Computed properties of YSc4Pt5 (P4/mmm)

YSc4Pt5 was modelled from YSc4Ir5 (P4/mmm) by replacing Ir by Pt.

We optimised the atoms and lattice with plane-wave r2SCAN in VASP, keeping the symmetry. We then ran the hybrid HSE06 (VASP) on the result. For comparison we relaxed it with PBEsol (VASP) and the machine-learned potential MACE-MPA-0.

Computing times, on virtual CPUs of a shared Intel Xeon server
Method | k-points | One run
r2SCAN (VASP) | 10×10×2 | not given
r2SCAN (GPAW) | 10×10×2 | 6.3 min on 8 CPUs
PBEsol (VASP) | 10×10×2 | not given
LAK (VASP) | 10×10×2 | not given
HSE06 (VASP) | 10×10×2 | not given
MACE-MPA-0 | n/a | under 1 s on 1 CPU
One run is the wall time to compute the 10-atom cell from scratch, at fixed geometry with those k-points, plus any analysis of its bands, orbitals and charges, which differs between methods. HSE06 (VASP) takes its exact exchange from every second k-point along each axis.

HSE06 tends to make a metal's bands too wide and its moments too large, so a GGA is often nearer to measurement. The density of states is a broadened average over interpolated bands, and can be 20% or more from the value at the Fermi level itself.

Property | r2SCAN | HSE06 | PBEsol | MACE-MPA-0
Formation energy (eV/atom) | −1.312 | n/a | −1.190 | −1.222
Volume per atom (Å³) | 18.44 | n/a | 17.96 | 18.57
Bulk modulus (GPa) | n/a | n/a | n/a | 127
Density of states at E_F (states/eV per atom) | 0.44 | 0.33 | 0.51 | n/a

It has no band gap in r2SCAN. It has none in HSE06 either. With 14×14×3 k-points in place of 10×10×2, r2SCAN gives a density of states at E_F of 0.48 states/eV per atom.

At 0 K, MACE-MPA-0 finds no imaginary vibration in a supercell of 40 atoms.

The crystal is tetragonal (P4/mmm). Its primitive cell in extended XYZ format, in Å:
10
Lattice="-3.345 0 0 0 -3.345 0 0 0 16.4774" pbc="T T T"
Sc 0 0 3.452
Sc 0 0 13.025
Sc 0 0 6.653
Sc 0 0 9.825
Y 0 0 0
Pt -1.673 -1.673 8.239
Pt -1.673 -1.673 1.955
Pt -1.673 -1.673 14.523
Pt -1.673 -1.673 5.105
Pt -1.673 -1.673 11.373